Relaxed structures: ScIn2GaO6

One point defect at a time was put into ScIn2GaO6: O vacancy (next to 3 In and 2 Sc); Ga-on-In antisite (site 1 of 2); O interstitial. The perfect cell has 30 atoms. Its lattice was held, and the atoms relaxed.

ScIn2GaO6 (Cm), relaxed in r2SCAN (VASP):
{"group": "Cm", "cell": {"a": 11.573, "b": 3.193, "c": 6.864, "beta": 105.75}, "sites": [["Ga", "2a", 0.3496, 0, 0.6543], ["In", "2a", 0.1325, 0, 0.8253], ["In", "2a", 0.1507, 0.5, 0.3324], ["O", "2a", 0.0124, 0.5, 0.7939], ["O", "2a", 0.1691, 0, 0.5405], ["O", "2a", 0.2118, 0, 0.1479], ["O", "2a", 0.2912, 0.5, 0.8541], ["O", "2a", 0.3492, 0.5, 0.4799], ["O", "2a", 0.4698, 0, 0.2044], ["Sc", "2a", 0.3637, 0.5, 0.1672]]}

ScIn2GaO6 (Cm), relaxed in PBEsol (VASP):
{"group": "Cm", "cell": {"a": 11.539, "b": 3.191, "c": 6.86, "beta": 105.75}, "sites": [["Ga", "2a", 0.3499, 0, 0.6528], ["In", "2a", 0.1328, 0, 0.8259], ["In", "2a", 0.1505, 0.5, 0.3316], ["O", "2a", 0.0121, 0.5, 0.7962], ["O", "2a", 0.1692, 0, 0.5403], ["O", "2a", 0.2125, 0, 0.1487], ["O", "2a", 0.2903, 0.5, 0.8551], ["O", "2a", 0.35, 0.5, 0.4788], ["O", "2a", 0.469, 0, 0.2038], ["Sc", "2a", 0.3638, 0.5, 0.1669]]}

A neutral O vacancy (next to 3 In and 2 Sc) in ScIn2GaO6 (Cm), 30-atom cell, relaxed in r2SCAN (VASP):
29
Lattice="1.5472 0 -6.6873 -5.7801 4.7902 0.2745 5.7801 4.7902 -0.2745" pbc="T T T"
O 3.819 6.324 -5.939
O 3.749 3.154 -5.788
Sc 5.465 4.746 -5.809
Sc -0.204 3.077 -5.568
Sc -0.284 6.413 -5.393
O 0.932 1.506 -5.349
O 0.827 4.761 -5.311
O 0.87 7.96 -5.263
In 2.748 4.831 -4.603
In 2.733 1.576 -4.393
In -2.94 3.338 -4.406
O 4.821 4.881 -3.729
O -0.906 3.276 -3.516
O -0.999 6.406 -3.335
O 2.685 6.463 -3.265
O 2.643 3.244 -3.17
O -3.156 4.737 -2.766
Ga 4.574 3.391 -2.531
Ga -1.166 1.767 -2.343
Ga -1.294 4.834 -2.074
O 0.482 1.603 -1.485
O 0.463 4.796 -1.396
In 1.792 6.402 -1.361
O 0.442 7.981 -1.423
In 1.798 3.186 -1.225
O 3.617 4.585 -1.165
O -2.004 3.064 -0.94
In -4.056 4.794 -0.674
O -2.261 6.163 -0.716

A neutral O vacancy (next to 3 In and 2 Sc) in ScIn2GaO6 (Cm), 30-atom cell, relaxed in PBEsol (VASP):
29
Lattice="1.5442 0 -6.6844 -5.7627 4.7859 0.2758 5.7627 4.7859 -0.2758" pbc="T T T"
O 3.819 6.319 -5.934
O 3.746 3.151 -5.781
Sc 5.451 4.744 -5.812
Sc -0.199 3.074 -5.567
O 0.926 1.505 -5.353
Sc -0.281 6.414 -5.387
O 0.814 4.759 -5.313
O 0.862 7.957 -5.265
In 2.739 4.827 -4.609
In 2.728 1.573 -4.394
In -2.924 3.341 -4.417
O 4.817 4.873 -3.737
O -0.889 3.273 -3.517
O -0.985 6.398 -3.337
O 2.678 6.462 -3.272
O 2.636 3.241 -3.17
O -3.145 4.731 -2.762
Ga 4.563 3.389 -2.535
Ga -1.16 1.76 -2.353
Ga -1.285 4.824 -2.079
O 0.471 1.595 -1.471
O 0.458 4.79 -1.379
In 1.796 6.391 -1.359
O 0.433 7.967 -1.402
In 1.794 3.177 -1.22
O 3.596 4.593 -1.165
O -2.013 3.068 -0.931
In -4.038 4.783 -0.676
O -2.273 6.164 -0.703

A neutral Ga-on-In antisite (site 1 of 2) in ScIn2GaO6 (Cm), 30-atom cell, relaxed in r2SCAN (VASP):
30
Lattice="1.5472 0 -6.6873 -5.7801 4.7902 0.2745 5.7801 4.7902 -0.2745" pbc="T T T"
O 3.668 3.075 -5.766
Sc 5.582 4.799 -5.776
O 3.864 6.387 -5.849
Sc -0.198 3.185 -5.501
O -2.112 4.909 -5.492
Sc -0.381 6.387 -5.436
O 0.876 4.83 -5.283
O 0.876 7.943 -5.283
O 1.03 1.597 -5.207
In 2.782 4.729 -4.566
In 2.782 8.045 -4.566
Ga 2.794 1.597 -4.442
O 4.849 4.728 -3.723
O -0.931 3.256 -3.449
O -1.043 6.387 -3.381
O 2.605 3.097 -3.215
O 2.782 6.387 -3.17
O -3.175 4.887 -2.94
Ga -1.06 1.597 -2.507
Ga -1.269 4.834 -2.135
Ga -1.269 7.94 -2.135
O 0.401 1.597 -1.404
O 0.479 4.811 -1.419
O 0.479 7.963 -1.419
In 1.85 6.387 -1.269
In 1.774 3.181 -1.223
O 3.562 4.578 -1.109
In -4.006 4.803 -0.949
O -2.164 6.387 -0.86
O -2.218 3.405 -0.834

A neutral Ga-on-In antisite (site 1 of 2) in ScIn2GaO6 (Cm), 30-atom cell, relaxed in PBEsol (VASP):
30
Lattice="1.5442 0 -6.6844 -5.7627 4.7859 0.2758 5.7627 4.7859 -0.2758" pbc="T T T"
O 3.665 3.07 -5.763
Sc 5.568 4.797 -5.774
O 3.86 6.381 -5.84
Sc -0.195 3.18 -5.498
O -2.098 4.907 -5.487
Sc -0.377 6.381 -5.437
O 0.866 4.824 -5.286
O 0.866 7.938 -5.286
O 1.021 1.595 -5.206
In 2.776 4.726 -4.572
In 2.776 8.037 -4.572
Ga 2.786 1.595 -4.446
O 4.845 4.723 -3.729
O -0.917 3.253 -3.454
O -1.027 6.381 -3.387
O 2.6 3.096 -3.215
O 2.772 6.381 -3.175
O -3.163 4.88 -2.939
Ga -1.056 1.595 -2.509
Ga -1.262 4.832 -2.141
Ga -1.262 7.931 -2.141
O 0.391 1.595 -1.388
O 0.473 4.808 -1.405
O 0.473 7.954 -1.405
In 1.853 6.381 -1.265
In 1.769 3.178 -1.22
O 3.541 4.586 -1.101
In -3.994 4.798 -0.945
O -2.163 6.381 -0.856
O -2.222 3.39 -0.825

A neutral O interstitial in ScIn2GaO6 (Cm), 30-atom cell, relaxed in r2SCAN (VASP):
31
Lattice="1.5472 0 -6.6873 -5.7801 4.7902 0.2745 5.7801 4.7902 -0.2745" pbc="T T T"
O 1.096 4.79 -6.013
O 3.778 3.211 -5.812
Sc 5.509 4.79 -5.763
O 3.778 6.37 -5.812
Sc -0.293 3.185 -5.504
O -1.994 4.79 -5.544
Sc -0.293 6.396 -5.504
O 0.887 1.604 -5.302
O 0.887 7.976 -5.302
In 2.772 1.614 -4.542
O 0.652 4.79 -4.531
In 2.845 4.79 -4.527
In 2.772 7.966 -4.542
O 4.871 4.79 -3.648
O -0.979 3.133 -3.389
O -0.979 6.447 -3.389
O 2.652 3.207 -3.172
O 2.652 6.373 -3.172
O -3.078 4.79 -2.888
Ga -1.145 4.79 -2.387
Ga -1.232 1.576 -2.165
Ga -1.232 8.004 -2.165
O 0.483 4.79 -1.514
O 0.459 1.587 -1.363
O 0.459 7.993 -1.363
In 1.79 3.182 -1.243
In 1.79 6.398 -1.243
O 3.633 4.79 -1.144
In -3.961 4.79 -0.974
O -2.248 3.091 -0.85
O -2.248 6.489 -0.85

A neutral O interstitial in ScIn2GaO6 (Cm), 30-atom cell, relaxed in PBEsol (VASP):
31
Lattice="1.5442 0 -6.6844 -5.7627 4.7859 0.2758 5.7627 4.7859 -0.2758" pbc="T T T"
O 1.099 4.786 -6.008
O 3.785 3.2 -5.812
Sc 5.504 4.786 -5.773
O 3.785 6.372 -5.812
Sc -0.287 3.191 -5.498
O -1.986 4.786 -5.535
Sc -0.287 6.38 -5.498
O 0.878 1.608 -5.307
O 0.878 7.964 -5.307
In 2.765 1.609 -4.547
O 0.638 4.786 -4.526
In 2.843 4.786 -4.54
In 2.765 7.963 -4.547
O 4.874 4.786 -3.663
O -0.969 3.142 -3.387
O -0.969 6.43 -3.387
O 2.65 3.206 -3.174
O 2.65 6.365 -3.174
O -3.094 4.786 -2.894
Ga -1.172 4.786 -2.34
Ga -1.216 1.577 -2.189
Ga -1.216 7.995 -2.189
O 0.469 4.786 -1.48
O 0.449 1.59 -1.349
O 0.449 7.982 -1.349
In 1.792 3.18 -1.243
In 1.792 6.392 -1.243
O 3.61 4.786 -1.141
In -3.955 4.786 -0.965
O -2.245 3.126 -0.849
O -2.245 6.446 -0.849
